Relaxed structures from a DFT study of interstitial Ta in WO3 (P21/c)

They can include metastable forms and reference structures, such as a clean host or a free molecule. Learned potentials proposed many of the starting structures, and made any amorphous part.

A periodic cell (O120TaW40, charge +5), relaxed in r2SCAN:
161
Lattice="5.0934 -10.3897 7.7434 -10.3788 -5.1948 -7.7494 5.4774 -10.3897 -7.7316" pbc="T T T"
W -3.49 -14.329 -13.82
O -3.55 -14.529 -11.677
O -6.299 -11.376 -11.579
O -1.163 -16.7 -11.538
W -3.65 -14.155 -9.968
W 1.546 -14.146 -9.952
O 0.011 -13.185 -9.952
O -0.013 -18.413 -9.893
O -5.251 -13.223 -9.94
O -2.584 -12.715 -9.881
O -2.662 -17.993 -9.796
O -4.763 -15.811 -9.612
O 0.48 -15.799 -9.589
O -7.471 -10.207 -9.481
W -0.997 -22.082 -9.405
O -2.291 -20.638 -9.401
W -1.033 -16.781 -9.419
O -2.185 -15.362 -9.439
W -6.312 -11.676 -9.43
W -1.032 -11.534 -9.409
O -4.795 -10.625 -9.447
O -2.173 -10.122 -9.438
O 1.512 -19.175 -7.778
O 1.411 -14.063 -7.76
O -3.82 -14.038 -7.814
O -3.793 -8.776 -7.773
O -1.098 -22.427 -7.694
O -1.017 -17.093 -7.683
O -6.391 -12.014 -7.719
O -1.057 -11.953 -7.707
O 4.321 -11.907 -7.699
O -6.338 -6.757 -7.698
W 1.466 -19.593 -6.076
O -2.7 -15.837 -6.075
W -3.713 -14.341 -6.088
O -2.695 -10.602 -6.064
W -3.832 -9.209 -6.071
W 1.508 -9.141 -6.078
O -8 -5.446 -6.092
O 2.594 -20.997 -6.042
O -0.101 -20.559 -6.046
O 2.584 -15.806 -6.018
O 5.159 -15.376 -5.981
W 1.612 -14.295 -6.039
O 2.616 -10.584 -6.045
O -5.386 -10.198 -6.044
O -0.072 -10.152 -6.011
O 5.217 -10.126 -5.883
O -0.07 -15.296 -5.813
O -5.444 -4.982 -5.821
O 3.05 -23.587 -5.678
O -2.277 -18.435 -5.723
O -2.294 -13.194 -5.696
O 3.023 -13.153 -5.737
O 0.416 -23.154 -5.556
O 0.364 -17.971 -5.551
W -1.013 -16.816 -5.554
O -4.935 -12.822 -5.576
O 5.664 -12.769 -5.581
W -1.076 -11.71 -5.551
W 4.247 -11.671 -5.608
O -7.621 -8.061 -5.642
O 2.999 -7.994 -5.568
O 0.371 -7.547 -5.597
W -1.188 -6.606 -5.558
W -1.092 -22.18 -5.537
O 2.953 -18.383 -5.531
W 4.129 -16.996 -5.468
O 0.383 -12.761 -5.509
W -6.411 -11.787 -5.537
O -2.328 -8.013 -5.508
O -4.94 -7.606 -5.533
W -6.475 -6.663 -5.52
O -3.675 -4.022 -3.953
O 1.406 -19.798 -3.895
O 6.662 -14.59 -3.864
O -3.781 -14.541 -3.946
O -3.894 -9.425 -3.905
O 1.44 -9.387 -3.916
O -1.215 -6.121 -3.876
O 4.069 -21.77 -3.838
O -1.309 -16.678 -3.829
O 4.056 -16.558 -3.752
O 1.626 -14.516 -3.827
O 4.015 -11.519 -3.804
O -6.5 -11.396 -3.83
O -1.258 -11.376 -3.841
O -0.186 -13.194 -2.261
W 6.848 -19.515 -2.212
W 1.314 -19.423 -2.19
O -0.218 -18.443 -2.167
O 7.795 -17.977 -2.2
O 2.424 -17.898 -2.174
W -3.858 -14.21 -2.23
O -5.456 -13.23 -2.175
W -3.937 -8.984 -2.209
W 1.304 -8.956 -2.221
O -0.212 -8.002 -2.231
O -2.798 -7.579 -2.2
O 2.497 -7.577 -2.169
W 1.426 -3.905 -2.166
O -0.186 -2.891 -2.18
O 5.163 -18.399 -2.145
O -2.819 -18.024 -2.137
W 6.731 -14.284 -2.146
W 1.328 -14.159 -2.13
O -2.775 -12.782 -2.136
O 4.97 -13.374 -1.964
O -2.815 -2.355 -1.979
O -4.983 -15.85 -1.893
O 2.452 -12.74 -1.907
W 4.063 -11.488 -1.863
O 8.266 -20.576 -1.763
O 0.312 -15.856 -1.82
O 5.605 -20.975 -1.714
W 4.071 -17.069 -1.664
W -1.224 -16.813 -1.677
O -2.391 -15.399 -1.713
W -1.237 -11.562 -1.677
O -5.049 -10.597 -1.688
O 0.309 -10.595 -1.724
O -2.409 -10.186 -1.692
O 2.948 -10.131 -1.665
W -1.289 -6.38 -1.656
O 0.288 -5.452 -1.731
O -2.405 -4.971 -1.682
O 5.395 -15.721 -1.415
O 2.995 -15.178 -1.207
O 6.647 -19.189 -0.053
Ta 4.251 -14.139 -0.129
O -4.007 -14.043 -0.071
O 4.243 -12.088 -0.057
O 1.295 -8.754 -0.062
O 1.268 -3.677 -0.07
O 3.893 -17.418 0.042
O 0.947 -14.106 -0.039
O -1.244 -11.971 0.027
O -1.314 -6.789 0.047
O 6.321 -13.924 0.054
O 4.832 -15.324 1.39
O 3.003 -13.383 1.45
O 2.293 -15.864 1.638
O 2.376 -10.653 1.591
W 1.319 -9.17 1.638
O 7.654 -15.841 1.654
W 1.172 -14.435 1.677
O -0.279 -10.145 1.705
O 2.364 -5.454 1.704
W 1.244 -4.057 1.652
O 5.012 -10.23 1.809
W 6.732 -14.333 1.856
W 3.991 -11.727 2.128
O 2.786 -8.019 2.145
O 0.261 -12.725 2.195
W -1.25 -11.712 2.181
O 0.159 -7.6 2.213
O 5.426 -12.839 2.267
O 6.495 -14.667 3.794
O 3.654 -11.601 3.845
O 1.282 -9.448 3.801
W 3.96 -11.73 6.026

A periodic cell (O48TaW16, charge +5), relaxed in HSE06:
65
Lattice="0 -10.3897 0 10.5708 0 0.0118 5.0934 -5.1948 7.7434" pbc="T T T"
O 6.497 -8.73 0.032
O 3.958 -1.624 0.013
O 4.036 -6.808 0.083
O 9.181 -1.641 0.104
O 5.087 -5.029 1.639
W 6.543 -3.984 1.581
W 1.112 -3.746 1.645
O 2.441 -10.519 1.704
O 7.721 -10.471 1.738
W 1.214 -9.242 1.7
W 6.498 -9.101 1.722
O 7.778 -5.284 1.698
O 10.384 -4.97 1.653
O 5.049 -10.164 1.783
O 10.314 -10.218 1.751
O 2.413 -5.291 1.769
O 2.777 -7.934 2.12
O 10.772 -7.581 2.119
W 3.705 -6.438 2.058
O 2.72 -2.737 2.138
W 3.952 -11.8 2.223
O 8.062 -7.9 2.202
W 9.275 -6.568 2.196
O 5.425 -2.454 2.213
O 10.638 -2.34 2.178
W 9.036 -11.705 2.294
O 7.953 -2.721 2.292
O 5.599 -7.447 2.524
O 11.777 -9.354 3.803
O 3.838 -11.422 3.915
O 6.564 -9.475 3.916
O 4.026 -6.113 3.859
O 9.215 -6.136 3.885
O 11.747 -4.169 3.855
O 9.099 -11.348 3.994
O 6.492 -4.656 4.017
Ta 6.014 -6.528 4.241
O 7.438 -7.406 5.295
O 5.011 -7.864 5.39
O 4.926 -13.187 5.523
W 11.645 -8.99 5.502
O 10.16 -8.015 5.527
O 10.181 -13.198 5.606
O 12.851 -12.854 5.625
O 7.578 -12.783 5.593
W 6.465 -9.291 5.636
O 12.905 -7.628 5.562
W 11.69 -3.904 5.552
W 6.405 -14.107 5.752
O 5.354 -5.533 5.947
O 5.274 -10.559 6.006
O 10.622 -10.589 6.03
O 13.165 -10.221 6.041
W 9.211 -11.678 6.086
W 14.207 -11.644 6.057
O 7.988 -10.186 6.122
W 9.081 -6.372 6.078
O 10.645 -5.418 6.05
O 7.991 -4.983 6.112
O 13.229 -5.021 6.104
W 14.248 -6.486 6.17
O 6.326 -14.058 7.643
O 11.682 -8.753 7.649
O 6.368 -8.679 7.66
O 14.339 -11.975 7.751

A periodic cell (O48TaW16, charge +4, net moment 1 μB), relaxed in HSE06:
65
Lattice="0 -10.3897 0 10.5708 0 0.0118 5.0934 -5.1948 7.7434" pbc="T T T"
O 9.345 -6.733 0.034
O 6.333 -8.756 0.063
O 9.445 -1.336 0.085
O 4.831 -10.131 1.38
O 2.955 -8.142 1.368
W 1.382 -3.913 1.642
W 11.679 -9.158 1.706
O 2.454 -5.422 1.663
W 6.501 -3.921 1.693
O 2.316 -10.619 1.757
O 7.651 -10.589 1.77
O 7.744 -5.383 1.818
O 10.393 -4.983 1.802
W 6.735 -9.065 1.872
O 8.048 -2.799 1.877
O 10.25 -10.214 2.1
O 8.102 -7.985 2.081
O 5.046 -5.086 2.057
O 5.397 -2.418 2.09
O 10.715 -2.436 2.126
W 3.871 -11.692 2.169
O 5.357 -7.699 2.196
O 10.757 -7.59 2.177
W 3.917 -6.519 2.205
W 9.274 -6.347 2.24
O 2.771 -2.807 2.196
W 9.223 -1.451 2.173
O 6.46 -9.351 3.831
O 12.123 -9.084 3.829
O 3.94 -11.347 3.862
O 3.594 -6.479 3.909
O 11.762 -4.144 3.885
O 8.981 -11.733 3.966
O 9.179 -6.16 3.976
O 6.788 -4.008 3.955
O 4.932 -13.199 5.528
W 6.499 -14.152 5.644
O 12.861 -12.779 5.64
W 11.967 -9.043 5.554
W 6.406 -8.917 5.569
O 4.884 -8.002 5.644
O 10.265 -8.027 5.596
O 7.536 -7.503 5.556
W 11.8 -3.805 5.571
O 10.682 -10.591 5.67
O 10.082 -13.369 5.823
O 5.385 -5.427 5.772
W 9.149 -11.455 5.874
O 12.884 -7.572 5.944
O 7.535 -12.714 5.968
O 5.412 -10.582 6.015
O 13.301 -10.226 6.002
O 8.045 -10.091 6.002
W 14.533 -11.649 6.078
W 9.258 -6.633 6.068
W 14.443 -6.34 6.1
O 13.233 -4.971 6.059
O 10.59 -5.392 6.204
O 8.153 -4.73 6.571
O 5.98 -14.228 7.717
Ta 9.344 -14.045 7.702
O 9.39 -11.985 7.664
O 11.504 -9.081 7.716
O 6.457 -8.798 7.673
O 9.008 -6.971 7.745

A periodic cell (O48TaW16, charge +5), relaxed in DD-RSH-CAM:
65
Lattice="0 -10.3897 0 10.5708 0 0.0118 5.0934 -5.1948 7.7434" pbc="T T T"
O 6.489 -8.761 0.063
O 4.034 -6.757 0.076
O 9.164 -1.59 0.101
W 6.559 -3.986 1.577
W 1.103 -3.737 1.633
W 1.222 -9.241 1.702
W 6.49 -9.087 1.742
O 7.822 -5.241 1.734
O 5.137 -5.06 1.661
O 10.435 -5.002 1.68
O 2.489 -10.466 1.754
O 7.762 -10.418 1.784
O 10.367 -10.255 1.784
O 5.09 -10.191 1.821
O 2.456 -5.24 1.792
O 2.751 -7.879 2.081
O 10.742 -7.615 2.074
W 3.706 -6.414 2.054
O 2.683 -2.688 2.092
O 10.593 -2.377 2.13
W 3.953 -11.804 2.217
O 8.047 -7.856 2.167
W 9.284 -6.566 2.187
O 7.914 -2.673 2.249
O 5.387 -2.487 2.163
W 9.022 -11.69 2.289
O 5.596 -7.464 2.539
O 11.764 -9.299 3.81
O 4.025 -6.135 3.847
O 3.854 -11.491 3.906
O 6.568 -9.441 3.929
O 9.238 -6.18 3.872
O 11.736 -4.114 3.865
O 9.099 -11.402 3.986
O 6.49 -4.668 4.055
Ta 6.005 -6.537 4.251
O 7.426 -7.399 5.299
O 5.009 -7.853 5.408
W 11.639 -8.991 5.502
O 4.956 -13.181 5.567
O 7.594 -12.822 5.621
W 6.454 -9.296 5.637
O 10.181 -7.996 5.565
O 12.922 -7.668 5.607
W 11.688 -3.908 5.551
O 10.208 -13.173 5.653
O 12.884 -12.901 5.672
W 6.412 -14.122 5.765
O 5.324 -5.534 5.941
W 14.204 -11.655 6.049
O 10.578 -10.563 5.997
O 5.245 -10.539 5.968
O 13.127 -10.273 5.972
O 10.622 -5.397 6.019
W 9.208 -11.681 6.087
O 7.949 -10.217 6.094
W 9.079 -6.373 6.07
O 13.195 -5.06 6.053
O 7.994 -4.995 6.097
W 14.24 -6.493 6.172
O 6.335 -14.114 7.652
O 14.337 -11.911 7.737
O 11.699 -8.809 7.651
O 6.352 -8.709 7.656
O 9.051 -6.786 7.737

A periodic cell (O48TaW16, charge +4, net moment 1 μB), relaxed in DD-RSH-CAM:
65
Lattice="0 -10.3897 0 10.5708 0 0.0118 5.0934 -5.1948 7.7434" pbc="T T T"
O 9.355 -6.671 0.023
O 6.321 -8.801 0.06
O 9.409 -1.31 0.079
O 4.82 -10.136 1.381
O 2.94 -8.121 1.368
W 1.376 -3.907 1.637
W 11.678 -9.167 1.709
O 2.484 -5.391 1.7
W 6.506 -3.919 1.693
O 2.333 -10.589 1.781
O 7.668 -10.547 1.809
O 7.783 -5.336 1.849
O 10.434 -5.019 1.844
W 6.73 -9.047 1.865
O 8.007 -2.75 1.891
O 8.062 -7.942 2.041
O 10.273 -10.245 2.095
O 5.325 -7.725 2.119
O 5.083 -5.116 2.051
O 10.671 -2.464 2.075
O 5.367 -2.448 2.071
W 9.217 -11.839 2.179
W 3.87 -11.693 2.16
O 10.718 -7.623 2.152
W 3.917 -6.507 2.197
W 9.279 -6.345 2.247
O 2.735 -2.771 2.155
O 3.946 -11.389 3.843
O 6.453 -9.286 3.825
O 12.082 -9.07 3.835
O 3.636 -6.502 3.891
O 11.755 -4.08 3.895
O 9.018 -11.76 3.963
O 9.183 -6.206 3.969
O 6.773 -4.005 3.99
W 11.963 -9.044 5.547
O 4.962 -13.171 5.573
W 6.414 -8.915 5.561
O 10.297 -8.01 5.637
O 7.574 -7.536 5.586
W 11.798 -3.809 5.577
W 6.503 -14.149 5.664
O 12.891 -12.824 5.688
O 10.644 -10.565 5.686
O 4.932 -7.963 5.672
O 5.357 -5.398 5.791
O 10.099 -13.363 5.854
W 9.148 -11.465 5.871
O 12.937 -7.626 5.929
O 7.56 -12.742 5.979
O 5.371 -10.543 5.97
O 13.254 -10.276 5.951
O 8.008 -10.139 5.964
O 13.2 -5.022 6.013
W 14.528 -11.641 6.076
W 9.271 -6.629 6.078
W 14.443 -6.339 6.107
O 10.583 -5.391 6.162
O 8.174 -4.725 6.59
O 9.372 -11.98 7.65
O 5.999 -14.251 7.734
Ta 9.34 -14.029 7.724
O 11.534 -9.094 7.732
O 6.457 -8.85 7.675
O 9.027 -6.949 7.741
